Relaxed structures: In2O3

In In2O3 at 15 GPa, every In atom was replaced by Ti, V or Ga. Each began in the structure of In2O3, and the atoms and the lattice relaxed at 15 GPa within its symmetry.

Ti2O3 (R-3c), at 15 GPa, relaxed in PBEsol (Quantum ESPRESSO):
{"group": "R-3c", "cell": {"a": 4.953, "c": 13.584}, "sites": [["O", "18e", 0, 0.314, 0.75], ["Ti", "12c", 0, 0, 0.1543]]}

V2O3 (R-3c), at 15 GPa, spin-polarized, relaxed in PBEsol (Quantum ESPRESSO):
{"group": "R-3c", "cell": {"a": 4.67, "c": 14.098}, "sites": [["O", "18e", 0, 0.3293, 0.75], ["V", "12c", 0, 0, 0.161]]}
